Relaxed structures: Rb2MnTe2

Shear strain was applied to Rb2MnTe2 between [001] and [100]. The strain is the decrease of the right angle between them, in hundredths of a radian. Only the atoms relaxed in the strained cells.

Rb2MnTe2 (Ibam), +1.5% shear strain between [001] and [100], spin-polarized, relaxed in PBEsol (GPAW):
{"group": "C2/c", "cell": {"a": 10.207, "b": 14.53, "c": 6.988, "beta": 132.34}, "sites": [["Mn", "4e", 0, 0.0002, 0.75], ["Rb", "8f", 0.1766, 0.3563, 0.1787], ["Te", "8f", 0.1898, 0.1042, 0.1876]]}

Rb2MnTe2 (Ibam), +3% shear strain between [001] and [100], spin-polarized, relaxed in PBEsol (GPAW):
{"group": "C2/c", "cell": {"a": 10.13, "b": 14.53, "c": 6.989, "beta": 131.88}, "sites": [["Mn", "4e", 0, 0.0003, 0.75], ["Rb", "8f", 0.1766, 0.3563, 0.1807], ["Te", "8f", 0.1898, 0.1042, 0.1856]]}

Rb2MnTe2 (Ibam), +4.5% shear strain between [001] and [100], spin-polarized, relaxed in PBEsol (GPAW):
{"group": "C2/c", "cell": {"a": 10.053, "b": 14.53, "c": 6.99, "beta": 131.42}, "sites": [["Mn", "4e", 0, 0.0005, 0.75], ["Rb", "8f", 0.1766, 0.3563, 0.1827], ["Te", "8f", 0.1899, 0.1042, 0.1836]]}
